Computed properties of Nb2Ti3C5 (C2/m)

The starting structure is that of TiC (Fm-3m), with 2/5 of the Ti replaced by Nb in one ordered arrangement.

Structure relaxed by r2SCAN in our DFT code. Relaxed separately: PBEsol (our DFT code) and the machine-learned potential SevenNet-l3i5.

Computing times, on virtual CPUs of a shared AMD EPYC server
Method | k-points | One run
r2SCAN (our DFT code) | 10×10×10 | 1.9 min on 1 CPU
r2SCAN (VASP) | 10×10×10 | not given
PBEsol (our DFT code) | 10×10×10 | 72 s on 1 CPU
v2-sregTM (VASP) | 10×10×10 | not given
r2SCAN+D3(BJ)-ATM (our DFT code) | 10×10×10 | 78 s on 1 CPU
HSE06 (our DFT code) | 10×10×10 | 68 s on 12 CPUs
SevenNet-l3i5 | n/a | under 1 s on 1 CPU
One run is the wall time to compute the 10-atom cell from scratch, at fixed geometry with those k-points, plus any analysis of its bands, orbitals and charges, which differs between methods.

The formation energy's elemental references include diamond-cubic C. The density of states is a broadened average over interpolated bands, and can be 20% or more from the value at the Fermi level itself.

Property | r2SCAN | PBEsol | SevenNet-l3i5
Formation energy (eV/atom) | −0.937 | −0.840 | −0.777
Volume per atom (Å³) | 10.61 | 10.37 | 10.73
Bulk modulus (GPa) | n/a | 289 | 270
Density of states at E_F (states/eV per atom) | 0.27 | 0.29 | n/a
Shear modulus (GPa) | n/a | 211 | 174
Debye temperature from elasticity (K) | n/a | 877 | 804
Highest phonon at Γ (cm⁻¹) | n/a | 704 | 689

It has no band gap in r2SCAN, and the states at the Fermi level are mainly Ti d and Nb d. It has none in HSE06 either.

At 0 K, PBEsol finds no imaginary vibration at the zone centre.

{"space_group": "C2/m (No. 12)", "abc_angstrom": [10.314, 3.11, 7.61], "angles": [90, 119.63, 90], "sites": [["C", "4i", 0.3983, 0, 0.5973], ["C", "4i", 0.1997, 0, 0.7944], ["C", "2a", 0, 0, 0], ["Ti", "4i", 0.204, 0, 0.3054], ["Ti", "2c", 0, 0, 0.5], ["Nb", "4i", 0.4029, 0, 0.103]]}